Relaxed structures: TaW

Films of TaW with (110) faces were cut to different thicknesses. Each has the bulk's composition, and bare surfaces. The in-plane lattice was held at the bulk's, and all atoms relaxed.

TaW (Fd-3m), relaxed in r2SCAN:
{"group": "Fd-3m", "origin": 2, "cell": {"a": 6.448}, "sites": [["Ta", "8a", 0.125, 0.125, 0.125], ["W", "8b", 0.125, 0.125, 0.625]]}

TaW (Fd-3m), relaxed in PBEsol:
{"group": "Fd-3m", "origin": 2, "cell": {"a": 6.412}, "sites": [["Ta", "8a", 0.125, 0.125, 0.125], ["W", "8b", 0.125, 0.125, 0.625]]}

TaW (Fd-3m), relaxed in r2SCAN+SOC:
{"group": "Fd-3m", "origin": 2, "cell": {"a": 6.449}, "sites": [["Ta", "8a", 0.125, 0.125, 0.125], ["W", "8b", 0.125, 0.125, 0.625]]}

The (110) surface of TaW (Fd-3m), 4.5 Å film, relaxed in r2SCAN:
8
Lattice="4.5597 0 0 0 6.4484 0 0 0 15.2671" pbc="T T F"
Ta 0 1.7 6.443
Ta 2.28 6.361 6.443
W 2.28 3.312 6.709
W 0 4.749 6.709
W 0 0.088 8.558
W 2.28 1.525 8.558
Ta 0 3.136 8.824
Ta 2.28 4.924 8.824

The (110) surface of TaW (Fd-3m), 4.5 Å film, relaxed in PBEsol:
8
Lattice="4.5343 0 0 0 6.4125 0 0 0 15.2671" pbc="T T F"
Ta 0 1.688 6.453
Ta 2.267 6.327 6.453
W 2.267 3.293 6.711
W 0 4.723 6.711
W 0 0.086 8.557
W 2.267 1.517 8.557
Ta 0 3.121 8.815
Ta 2.267 4.894 8.815

The (110) surface of TaW (Fd-3m), 4.5 Å film, relaxed in r2SCAN+SOC:
8
Lattice="4.5599 0 0 0 6.4487 0 0 0 15.2671" pbc="T T F"
Ta 0 1.7 6.443
Ta 2.28 6.361 6.443
W 2.28 3.31 6.706
W 0 4.751 6.706
W 0 0.085 8.561
W 2.28 1.527 8.561
Ta 0 3.137 8.825
Ta 2.28 4.924 8.825

The (110) surface of TaW (Fd-3m), 6.8 Å film, relaxed in r2SCAN:
12
Lattice="4.5597 0 0 0 6.4484 0 0 0 17.5343" pbc="T T F"
Ta 0 1.634 6.463
Ta 2.28 6.426 6.463
W 2.28 3.242 6.595
W 0 4.818 6.595
W 0 0.017 8.767
W 2.28 1.595 8.767
Ta 0 3.21 8.767
Ta 2.28 4.85 8.767
W 2.28 3.242 10.939
W 0 4.818 10.939
Ta 0 1.634 11.072
Ta 2.28 6.426 11.072

The (110) surface of TaW (Fd-3m), 6.8 Å film, relaxed in PBEsol:
12
Lattice="4.5343 0 0 0 6.4125 0 0 0 17.5343" pbc="T T F"
Ta 0 1.624 6.477
Ta 2.267 6.392 6.477
W 2.267 3.224 6.604
W 0 4.792 6.604
W 0 0.016 8.767
W 2.267 1.587 8.767
Ta 0 3.191 8.767
Ta 2.267 4.824 8.767
W 2.267 3.224 10.93
W 0 4.792 10.93
Ta 0 1.624 11.057
Ta 2.267 6.392 11.057

The (110) surface of TaW (Fd-3m), 6.8 Å film, relaxed in r2SCAN+SOC:
12
Lattice="4.5599 0 0 0 6.4487 0 0 0 17.5343" pbc="T T F"
Ta 0 1.635 6.465
Ta 2.28 6.426 6.465
W 2.28 3.242 6.597
W 0 4.819 6.597
W 0 0.017 8.767
W 2.28 1.595 8.767
Ta 0 3.21 8.767
Ta 2.28 4.851 8.767
W 2.28 3.242 10.937
W 0 4.819 10.937
Ta 0 1.635 11.07
Ta 2.28 6.426 11.07

The (110) surface of TaW (Fd-3m), 9.1 Å film, relaxed in r2SCAN:
16
Lattice="4.5597 0 0 0 6.4484 0 0 0 19.8014" pbc="T T F"
Ta 0 1.643 6.46
Ta 2.28 6.417 6.46
W 2.28 3.245 6.604
W 0 4.815 6.604
W 0 0.009 8.731
W 2.28 1.603 8.731
Ta 0 3.218 8.772
Ta 2.28 4.842 8.772
Ta 0 1.618 11.029
Ta 2.28 6.442 11.029
W 2.28 3.233 11.07
W 0 4.828 11.07
W 0 0.021 13.198
W 2.28 1.591 13.198
Ta 0 3.193 13.342
Ta 2.28 4.867 13.342

The (110) surface of TaW (Fd-3m), 9.1 Å film, relaxed in PBEsol:
16
Lattice="4.5343 0 0 0 6.4125 0 0 0 19.8014" pbc="T T F"
Ta 0 1.632 6.483
Ta 2.267 6.384 6.483
W 2.267 3.226 6.618
W 0 4.789 6.618
W 0 0.009 8.738
W 2.267 1.594 8.738
Ta 0 3.2 8.777
Ta 2.267 4.816 8.777
Ta 0 1.61 11.025
Ta 2.267 6.406 11.025
W 2.267 3.216 11.063
W 0 4.8 11.063
W 0 0.02 13.183
W 2.267 1.583 13.183
Ta 0 3.178 13.319
Ta 2.267 4.838 13.319

The (110) surface of TaW (Fd-3m), 9.1 Å film, relaxed in r2SCAN+SOC:
16
Lattice="4.5599 0 0 0 6.4487 0 0 0 19.8014" pbc="T T F"
Ta 0 1.643 6.463
Ta 2.28 6.418 6.463
W 2.28 3.245 6.607
W 0 4.816 6.607
W 0 0.009 8.733
W 2.28 1.603 8.733
Ta 0 3.218 8.774
Ta 2.28 4.843 8.774
Ta 0 1.619 11.028
Ta 2.28 6.442 11.028
W 2.28 3.233 11.069
W 0 4.828 11.069
W 0 0.021 13.194
W 2.28 1.591 13.194
Ta 0 3.194 13.339
Ta 2.28 4.867 13.339
